Relaxed structures: Cd3Zn3S2Se4

In Cd3Zn3S2Se4, one Zn atom in 9 (site 2 of 3) was replaced by Al or Hg. All runs used one cell of 36 atoms, in which the atoms and the lattice relaxed.

Cd3Zn3S2Se4 (Cm), relaxed in r2SCAN:
{"group": "Cm", "cell": {"a": 15.22, "b": 4.097, "c": 9.8, "beta": 105.38}, "sites": [["Cd", "2a", 0.2265, 0, 0.4546], ["Cd", "2a", 0.2767, 0, 0.0534], ["Cd", "2a", 0.4463, 0.5, 0.3845], ["S", "2a", 0.327, 0.5, 0.5243], ["S", "2a", 0.4336, 0, 0.228], ["Se", "2a", 0.0978, 0, 0.5885], ["Se", "2a", 0.1421, 0, 0.1781], ["Se", "2a", 0.2648, 0.5, 0.8835], ["Se", "2a", 0.4844, 0, 0.8482], ["Zn", "2a", 0.0483, 0.5, 0.1089], ["Zn", "2a", 0.1092, 0.5, 0.7306], ["Zn", "2a", 0.3916, 0.5, 0.7691]]}

Cd3Zn3S2Se4 (Cm), relaxed in HISS:
{"group": "Cm", "cell": {"a": 15.18, "b": 4.092, "c": 9.772, "beta": 105.36}, "sites": [["Cd", "2a", 0.2266, 0, 0.4543], ["Cd", "2a", 0.2772, 0, 0.0535], ["Cd", "2a", 0.446, 0.5, 0.3846], ["S", "2a", 0.3264, 0.5, 0.5234], ["S", "2a", 0.4334, 0, 0.2289], ["Se", "2a", 0.0978, 0, 0.5872], ["Se", "2a", 0.1428, 0, 0.1783], ["Se", "2a", 0.2646, 0.5, 0.8847], ["Se", "2a", 0.4843, 0, 0.8481], ["Zn", "2a", 0.0486, 0.5, 0.1094], ["Zn", "2a", 0.1092, 0.5, 0.73], ["Zn", "2a", 0.3913, 0.5, 0.7691]]}

Al substituting for Zn (site 2 of 3) in Cd3Zn3S2Se4 (Cm), 1 in 9, relaxed in r2SCAN:
36
Lattice="-7.6338 -6.1611 0.0119 7.6338 -6.1611 -0.0119 -2.6133 0 9.5202" pbc="T T T"
Cd 4.079 -8.254 0.532
Cd -3.552 -6.161 0.519
Cd 4.079 -4.068 0.532
Zn 0.45 -10.282 1.049
Zn 0.45 -2.04 1.049
Zn 0.495 -6.161 1.066
Se 1.7 -8.228 1.695
Se -5.923 -6.161 1.701
Se 1.7 -4.095 1.695
S -1.585 -6.161 2.145
S -1.606 -10.273 2.178
S -1.606 -2.049 2.178
Cd -1.866 -8.201 3.63
Cd -1.866 -4.121 3.63
Cd 5.792 -6.161 3.655
Cd 2.29 -8.212 4.299
Cd -5.375 -6.161 4.321
Cd 2.29 -4.11 4.299
S -4.017 -8.213 4.998
S 3.613 -6.161 4.994
S -4.017 -4.109 4.998
Se -0.057 -8.18 5.617
Se -7.684 -6.161 5.611
Se -0.057 -4.142 5.617
Al -0.228 -6.161 6.936
Zn -0.245 -10.298 6.989
Zn -0.245 -2.024 6.989
Zn -3.663 -8.251 7.3
Zn 3.986 -6.161 7.288
Zn -3.663 -4.071 7.3
Se -2.459 -10.278 8.089
Se -2.399 -6.161 8.053
Se -2.459 -2.044 8.089
Se -5.879 -8.212 8.409
Se 1.687 -6.161 8.397
Se -5.879 -4.11 8.409

Al substituting for Zn (site 2 of 3) in Cd3Zn3S2Se4 (Cm), 1 in 9, relaxed in PBEsol:
36
Lattice="-7.5681 -6.1234 0.0052 7.5681 -6.1234 -0.0052 -2.5826 0 9.4397" pbc="T T T"
Cd 4.046 -8.203 0.53
Cd -3.518 -6.123 0.511
Cd 4.046 -4.044 0.53
Zn 0.448 -10.219 1.045
Zn 0.448 -2.028 1.045
Zn 0.492 -6.123 1.061
Se 1.687 -8.178 1.685
Se -5.87 -6.123 1.685
Se 1.687 -4.069 1.685
S -1.578 -6.123 2.134
S -1.599 -10.21 2.165
S -1.599 -2.037 2.165
Cd -1.846 -8.151 3.597
Cd 5.745 -6.123 3.628
Cd -1.846 -4.096 3.597
Cd 2.279 -8.162 4.265
Cd -5.321 -6.123 4.28
Cd 2.279 -4.085 4.265
S -3.982 -8.161 4.946
S 3.583 -6.123 4.949
S -3.982 -4.086 4.946
Se -0.05 -8.147 5.559
Se -7.613 -6.123 5.554
Se -0.05 -4.1 5.559
Zn -0.239 -10.236 6.929
Al -0.218 -6.123 6.876
Zn -0.239 -2.011 6.929
Zn -3.618 -8.198 7.233
Zn 3.965 -6.123 7.228
Zn -3.618 -4.049 7.233
Se -2.435 -10.214 8.024
Se -2.391 -6.123 7.994
Se -2.435 -2.033 8.024
Se -5.822 -8.161 8.339
Se 1.696 -6.123 8.341
Se -5.822 -4.086 8.339

Hg substituting for Zn (site 2 of 3) in Cd3Zn3S2Se4 (Cm), 1 in 9, relaxed in r2SCAN:
36
Lattice="-7.6588 -6.1821 0.0051 7.6588 -6.1821 -0.0051 -2.6135 0 9.4702" pbc="T T T"
Cd 4.101 -8.246 0.523
Cd -3.556 -6.182 0.511
Cd 4.101 -4.118 0.523
Zn 0.456 -10.305 1.03
Zn 0.456 -2.059 1.03
Zn 0.423 -6.182 1.075
Se 1.708 -8.235 1.664
Se -5.947 -6.182 1.685
Se 1.708 -4.129 1.664
S -1.603 -10.306 2.159
S -1.637 -6.182 2.192
S -1.603 -2.058 2.159
Cd -1.839 -8.257 3.636
Cd 5.846 -6.182 3.631
Cd -1.839 -4.107 3.636
Cd 2.328 -8.249 4.269
Cd -5.379 -6.182 4.307
Cd 2.328 -4.115 4.269
S -4.014 -8.232 4.968
S 3.651 -6.182 4.953
S -4.014 -4.132 4.968
Se 0.002 -8.372 5.479
Se 0.002 -3.992 5.479
Se -7.692 -6.182 5.573
Zn -0.239 -10.326 6.912
Zn -0.239 -2.039 6.912
Hg -0.284 -6.182 6.965
Zn -3.724 -8.275 7.29
Zn 4.055 -6.182 7.266
Zn -3.724 -4.09 7.29
Se -2.442 -10.29 8.026
Se -2.442 -2.074 8.026
Se -2.644 -6.182 8.109
Se -5.944 -8.252 8.386
Se -5.944 -4.112 8.386
Se 1.897 -6.182 8.451

Hg substituting for Zn (site 2 of 3) in Cd3Zn3S2Se4 (Cm), 1 in 9, relaxed in PBEsol:
36
Lattice="-7.6 -6.1361 0.0069 7.6 -6.1361 -0.0069 -2.5957 0 9.3994" pbc="T T T"
Cd 4.072 -8.187 0.522
Cd -3.525 -6.136 0.511
Cd 4.072 -4.085 0.522
Zn 0.453 -10.229 1.027
Zn 0.453 -2.043 1.027
Zn 0.423 -6.136 1.071
Se 1.699 -8.175 1.653
Se -5.897 -6.136 1.675
Se 1.699 -4.097 1.653
S -1.594 -10.23 2.149
S -1.594 -2.042 2.149
S -1.627 -6.136 2.179
Cd -1.829 -8.195 3.607
Cd 5.793 -6.136 3.602
Cd -1.829 -4.077 3.607
Cd 2.311 -8.189 4.235
Cd 2.311 -4.083 4.235
Cd -5.337 -6.136 4.273
S -3.986 -8.17 4.924
S 3.617 -6.136 4.91
S -3.986 -4.102 4.924
Se 0.001 -8.307 5.436
Se 0.001 -3.965 5.436
Se -7.634 -6.136 5.528
Zn -0.242 -10.249 6.861
Hg -0.28 -6.136 6.905
Zn -0.242 -2.023 6.861
Zn -3.695 -8.211 7.232
Zn 4.02 -6.136 7.207
Zn -3.695 -4.061 7.232
Se -2.429 -10.214 7.968
Se -2.622 -6.136 8.048
Se -2.429 -2.059 7.968
Se -5.899 -8.19 8.326
Se -5.899 -4.082 8.326
Se 1.876 -6.136 8.391

Hg substituting for Zn (site 2 of 3) in Cd3Zn3S2Se4 (Cm), 1 in 9, relaxed in HISS:
36
Lattice="-7.632 -6.1697 0.0029 7.632 -6.1697 -0.0029 -2.6016 0 9.445" pbc="T T T"
Cd 4.096 -8.233 0.523
Cd -3.536 -6.17 0.508
Cd 4.096 -4.107 0.523
Zn 0.458 -10.284 1.033
Zn 0.458 -2.055 1.033
Zn 0.43 -6.17 1.072
Se 1.715 -8.22 1.665
Se -5.915 -6.17 1.682
Se 1.715 -4.119 1.665
S -1.604 -10.286 2.164
S -1.634 -6.17 2.189
S -1.604 -2.053 2.164
Cd -1.836 -8.239 3.626
Cd 5.818 -6.17 3.628
Cd -1.836 -4.101 3.626
Cd 2.318 -8.234 4.26
Cd -5.355 -6.17 4.292
Cd 2.318 -4.106 4.26
S -4.005 -8.217 4.945
S 3.628 -6.17 4.936
S -4.005 -4.122 4.945
Se -0.001 -8.345 5.462
Se -7.661 -6.17 5.545
Se -0.001 -3.994 5.462
Zn -0.235 -10.305 6.891
Hg -0.269 -6.17 6.927
Zn -0.235 -2.035 6.891
Zn -3.707 -8.253 7.269
Zn 4.027 -6.17 7.251
Zn -3.707 -4.086 7.269
Se -2.435 -10.271 8.005
Se -2.435 -2.068 8.005
Se -2.609 -6.17 8.078
Se -5.922 -8.234 8.371
Se 1.869 -6.17 8.437
Se -5.922 -4.105 8.371

Hg substituting for Zn (site 2 of 3) in Cd3Zn3S2Se4 (Cm), 1 in 9, relaxed in HSE06:
36
Lattice="-7.6771 -6.2105 0.0008 7.6771 -6.2105 -0.0008 -2.6144 0 9.5028" pbc="T T T"
Cd 4.121 -8.287 0.526
Cd -3.556 -6.21 0.509
Cd 4.121 -4.134 0.526
Zn 0.461 -10.352 1.041
Zn 0.461 -2.069 1.041
Zn 0.433 -6.21 1.081
Se 1.725 -8.275 1.677
Se -5.949 -6.21 1.692
Se 1.725 -4.146 1.677
S -1.615 -10.354 2.178
S -1.645 -6.21 2.204
S -1.615 -2.066 2.178
Cd -1.843 -8.293 3.648
Cd -1.843 -4.127 3.648
Cd 5.854 -6.21 3.651
Cd 2.334 -8.289 4.286
Cd -5.384 -6.21 4.316
Cd 2.334 -4.132 4.286
S -4.028 -8.271 4.973
S 3.65 -6.21 4.965
S -4.028 -4.149 4.973
Se 0.001 -8.4 5.495
Se 0.001 -4.021 5.495
Se -7.705 -6.21 5.576
Zn -0.235 -10.373 6.933
Zn -0.235 -2.048 6.933
Hg -0.268 -6.21 6.971
Zn -3.726 -8.307 7.311
Zn 4.055 -6.21 7.295
Zn -3.726 -4.113 7.311
Se -2.449 -10.339 8.055
Se -2.625 -6.21 8.128
Se -2.449 -2.082 8.055
Se -5.955 -8.288 8.422
Se -5.955 -4.133 8.422
Se 1.883 -6.21 8.492
